Relaxed structures: In2Ga3As4Sb

In In2Ga3As4Sb, a fraction x of the Ga atoms was replaced by Al. Every composition used one cell of 10 atoms with 3 of these sites, and the atoms and the lattice relaxed.

In2Ga3As4Sb (Cm), relaxed in r2SCAN (VASP):
{"group": "Cm", "cell": {"a": 13.897, "b": 4.198, "c": 10.276, "beta": 119.33}, "sites": [["As", "2a", 0.1013, 0.5, 0.1407], ["As", "2a", 0.2032, 0, 0.549], ["As", "2a", 0.3164, 0.5, 0.9751], ["As", "2a", 0.3873, 0, 0.3418], ["Ga", "2a", 0.0042, 0, 0.0092], ["Ga", "2a", 0.2973, 0.5, 0.2019], ["Ga", "2a", 0.3896, 0, 0.5826], ["In", "2a", 0.0945, 0.5, 0.394], ["In", "2a", 0.2138, 0, 0.8118], ["Sb", "2a", 0.4922, 0.5, 0.744]]}

In2Ga3As4Sb (Cm), relaxed in PBEsol (VASP):
{"group": "Cm", "cell": {"a": 13.864, "b": 4.189, "c": 10.255, "beta": 119.34}, "sites": [["As", "2a", 0.1126, 0.5, 0.6586], ["As", "2a", 0.1839, 0, 0.0252], ["As", "2a", 0.2967, 0.5, 0.4508], ["As", "2a", 0.3988, 0, 0.8591], ["Ga", "2a", 0.1101, 0.5, 0.4176], ["Ga", "2a", 0.2027, 0, 0.7983], ["Ga", "2a", 0.4957, 0.5, 0.9906], ["In", "2a", 0.2863, 0.5, 0.1883], ["In", "2a", 0.4055, 0, 0.6058], ["Sb", "2a", 0.0077, 0, 0.2558]]}

In2Ga3As4Sb (Cm), relaxed in PBE (CP2K):
{"group": "Cm", "cell": {"a": 14.131, "b": 4.272, "c": 10.454, "beta": 119.32}, "sites": [["As", "2a", 0.101, 0.5, 0.1409], ["As", "2a", 0.2034, 0, 0.5488], ["As", "2a", 0.3154, 0.5, 0.9741], ["As", "2a", 0.3879, 0, 0.342], ["Ga", "2a", 0.0039, 0, 0.0092], ["Ga", "2a", 0.2973, 0.5, 0.2024], ["Ga", "2a", 0.3904, 0, 0.5831], ["In", "2a", 0.095, 0.5, 0.3942], ["In", "2a", 0.2133, 0, 0.811], ["Sb", "2a", 0.4924, 0.5, 0.7443]]}

In2AlGa2As4Sb (Cm), relaxed in r2SCAN (VASP):
{"group": "Cm", "cell": {"a": 13.9, "b": 4.198, "c": 10.284, "beta": 119.36}, "sites": [["Al", "2a", 0.4957, 0.5, 0.9888], ["As", "2a", 0.1126, 0.5, 0.6587], ["As", "2a", 0.1836, 0, 0.0247], ["As", "2a", 0.2964, 0.5, 0.451], ["As", "2a", 0.3991, 0, 0.86], ["Ga", "2a", 0.1099, 0.5, 0.418], ["Ga", "2a", 0.2029, 0, 0.7982], ["In", "2a", 0.2866, 0.5, 0.1888], ["In", "2a", 0.4052, 0, 0.6058], ["Sb", "2a", 0.0081, 0, 0.256]]}

In2AlGa2As4Sb (Cm), relaxed in PBEsol (VASP):
{"group": "Cm", "cell": {"a": 13.868, "b": 4.192, "c": 10.26, "beta": 119.39}, "sites": [["Al", "2a", 0.4957, 0.5, 0.9889], ["As", "2a", 0.1125, 0.5, 0.6591], ["As", "2a", 0.1843, 0, 0.0251], ["As", "2a", 0.2963, 0.5, 0.4508], ["As", "2a", 0.3988, 0, 0.8593], ["Ga", "2a", 0.1096, 0.5, 0.4181], ["Ga", "2a", 0.2028, 0, 0.7981], ["In", "2a", 0.2867, 0.5, 0.1889], ["In", "2a", 0.4052, 0, 0.6055], ["Sb", "2a", 0.0081, 0, 0.2562]]}

In2AlGa2As4Sb (Cm), relaxed in PBE (CP2K):
{"group": "Cm", "cell": {"a": 14.118, "b": 4.265, "c": 10.448, "beta": 119.36}, "sites": [["Al", "2a", 0.4964, 0.5, 0.9899], ["As", "2a", 0.112, 0.5, 0.658], ["As", "2a", 0.1838, 0, 0.0251], ["As", "2a", 0.2963, 0.5, 0.4512], ["As", "2a", 0.4001, 0, 0.8612], ["Ga", "2a", 0.1091, 0.5, 0.4168], ["Ga", "2a", 0.203, 0, 0.7976], ["In", "2a", 0.2867, 0.5, 0.1891], ["In", "2a", 0.405, 0, 0.6064], ["Sb", "2a", 0.0075, 0, 0.2547]]}

In2Al2GaAs4Sb (Cm), relaxed in PBEsol (VASP):
{"group": "Cm", "cell": {"a": 13.865, "b": 4.199, "c": 10.274, "beta": 119.3}, "sites": [["Al", "2a", 0.005, 0, 0.0119], ["Al", "2a", 0.3897, 0, 0.5812], ["As", "2a", 0.1014, 0.5, 0.1414], ["As", "2a", 0.2029, 0, 0.549], ["As", "2a", 0.3159, 0.5, 0.9743], ["As", "2a", 0.3871, 0, 0.3399], ["Ga", "2a", 0.2972, 0.5, 0.2008], ["In", "2a", 0.0945, 0.5, 0.3945], ["In", "2a", 0.2136, 0, 0.8115], ["Sb", "2a", 0.4927, 0.5, 0.7454]]}

In2Al2GaAs4Sb (Cm), relaxed in PBE (CP2K):
{"group": "Cm", "cell": {"a": 14.094, "b": 4.266, "c": 10.437, "beta": 119.3}, "sites": [["Al", "2a", 0.1098, 0.5, 0.4172], ["Al", "2a", 0.4961, 0.5, 0.99], ["As", "2a", 0.1121, 0.5, 0.6573], ["As", "2a", 0.1837, 0, 0.0252], ["As", "2a", 0.2961, 0.5, 0.4513], ["As", "2a", 0.4001, 0, 0.8611], ["Ga", "2a", 0.2028, 0, 0.7976], ["In", "2a", 0.2866, 0.5, 0.1889], ["In", "2a", 0.405, 0, 0.6063], ["Sb", "2a", 0.0078, 0, 0.2552]]}

In2Al3As4Sb (Cm), relaxed in r2SCAN (VASP):
{"group": "Cm", "cell": {"a": 13.891, "b": 4.204, "c": 10.292, "beta": 119.34}, "sites": [["Al", "2a", 0.1104, 0.5, 0.4189], ["Al", "2a", 0.2026, 0, 0.7989], ["Al", "2a", 0.4953, 0.5, 0.9883], ["As", "2a", 0.1137, 0.5, 0.6602], ["As", "2a", 0.1834, 0, 0.0244], ["As", "2a", 0.2966, 0.5, 0.451], ["As", "2a", 0.3986, 0, 0.8594], ["In", "2a", 0.2863, 0.5, 0.1884], ["In", "2a", 0.4056, 0, 0.6058], ["Sb", "2a", 0.0075, 0, 0.2547]]}

In2Al3As4Sb (Cm), relaxed in PBEsol (VASP):
{"group": "Cm", "cell": {"a": 13.869, "b": 4.203, "c": 10.276, "beta": 119.39}, "sites": [["Al", "2a", 0.11, 0.5, 0.4188], ["Al", "2a", 0.2026, 0, 0.7988], ["Al", "2a", 0.4954, 0.5, 0.9882], ["As", "2a", 0.1133, 0.5, 0.6605], ["As", "2a", 0.1842, 0, 0.0255], ["As", "2a", 0.2969, 0.5, 0.451], ["As", "2a", 0.3987, 0, 0.8588], ["In", "2a", 0.2864, 0.5, 0.1887], ["In", "2a", 0.4054, 0, 0.6054], ["Sb", "2a", 0.0072, 0, 0.2544]]}

In2Al3As4Sb (Cm), relaxed in PBE (CP2K):
{"group": "Cm", "cell": {"a": 14.074, "b": 4.26, "c": 10.424, "beta": 119.35}, "sites": [["Al", "2a", 0.1098, 0.5, 0.4179], ["Al", "2a", 0.2026, 0, 0.7983], ["Al", "2a", 0.4957, 0.5, 0.9895], ["As", "2a", 0.1137, 0.5, 0.6596], ["As", "2a", 0.1832, 0, 0.0239], ["As", "2a", 0.2961, 0.5, 0.4508], ["As", "2a", 0.3988, 0, 0.8605], ["In", "2a", 0.2866, 0.5, 0.1883], ["In", "2a", 0.4054, 0, 0.6061], ["Sb", "2a", 0.008, 0, 0.2551]]}
